Relaxed structures: Ba2Au2SnAs

In Ba2Au2SnAs, every Au atom was replaced by Zn or Ag. Each began in the structure of Ba2Au2SnAs, and the atoms and the lattice relaxed within its symmetry.

Ba2Au2SnAs (P-6m2), relaxed in AM05 (Quantum ESPRESSO):
{"group": "P-6m2", "cell": {"a": 4.605, "c": 9.45}, "sites": [["As", "1e", "2/3", "1/3", 0], ["Au", "1c", "1/3", "2/3", 0], ["Au", "1f", "2/3", "1/3", 0.5], ["Ba", "2g", 0, 0, 0.2354], ["Sn", "1d", "1/3", "2/3", 0.5]]}

Ba2Zn2SnAs (P-6m2), relaxed in PBEsol (our DFT code):
{"group": "P-6m2", "cell": {"a": 4.506, "c": 9.644}, "sites": [["As", "1e", "2/3", "1/3", 0], ["Ba", "2g", 0, 0, 0.2461], ["Sn", "1d", "1/3", "2/3", 0.5], ["Zn", "1c", "1/3", "2/3", 0], ["Zn", "1f", "2/3", "1/3", 0.5]]}

Ba2Zn2SnAs (P-6m2), relaxed in AM05 (Quantum ESPRESSO):
{"group": "P-6m2", "cell": {"a": 4.499, "c": 9.746}, "sites": [["As", "1e", "2/3", "1/3", 0], ["Ba", "2g", 0, 0, 0.2461], ["Sn", "1d", "1/3", "2/3", 0.5], ["Zn", "1c", "1/3", "2/3", 0], ["Zn", "1f", "2/3", "1/3", 0.5]]}

Ba2Ag2SnAs (P-6m2), relaxed in PBEsol (our DFT code):
{"group": "P-6m2", "cell": {"a": 4.639, "c": 9.384}, "sites": [["Ag", "1c", "1/3", "2/3", 0], ["Ag", "1f", "2/3", "1/3", 0.5], ["As", "1e", "2/3", "1/3", 0], ["Ba", "2g", 0, 0, 0.2332], ["Sn", "1d", "1/3", "2/3", 0.5]]}

Ba2Ag2SnAs (P-6m2), relaxed in AM05 (Quantum ESPRESSO):
{"group": "P-6m2", "cell": {"a": 4.647, "c": 9.414}, "sites": [["Ag", "1c", "1/3", "2/3", 0], ["Ag", "1f", "2/3", "1/3", 0.5], ["As", "1e", "2/3", "1/3", 0], ["Ba", "2g", 0, 0, 0.2338], ["Sn", "1d", "1/3", "2/3", 0.5]]}

Ba2Zn2SnAs (P-6m2), held on the lattice of Ba2Au2SnAs, relaxed in r2SCAN (our DFT code):
{"group": "P-6m2", "cell": {"a": 4.641, "c": 9.623}, "sites": [["As", "1e", "2/3", "1/3", 0], ["Ba", "2g", 0, 0, 0.2461], ["Sn", "1d", "1/3", "2/3", 0.5], ["Zn", "1c", "1/3", "2/3", 0], ["Zn", "1f", "2/3", "1/3", 0.5]]}

Ba2Zn2SnAs (P-6m2), held on the lattice of Ba2Au2SnAs, relaxed in PBEsol (our DFT code):
{"group": "P-6m2", "cell": {"a": 4.6, "c": 9.413}, "sites": [["As", "1e", "2/3", "1/3", 0], ["Ba", "2g", 0, 0, 0.2452], ["Sn", "1d", "1/3", "2/3", 0.5], ["Zn", "1c", "1/3", "2/3", 0], ["Zn", "1f", "2/3", "1/3", 0.5]]}

Ba2Zn2SnAs (P-6m2), held on the lattice of Ba2Au2SnAs, relaxed in AM05 (Quantum ESPRESSO):
{"group": "P-6m2", "cell": {"a": 4.605, "c": 9.451}, "sites": [["As", "1e", "2/3", "1/3", 0], ["Ba", "2g", 0, 0, 0.2452], ["Sn", "1d", "1/3", "2/3", 0.5], ["Zn", "1c", "1/3", "2/3", 0], ["Zn", "1f", "2/3", "1/3", 0.5]]}
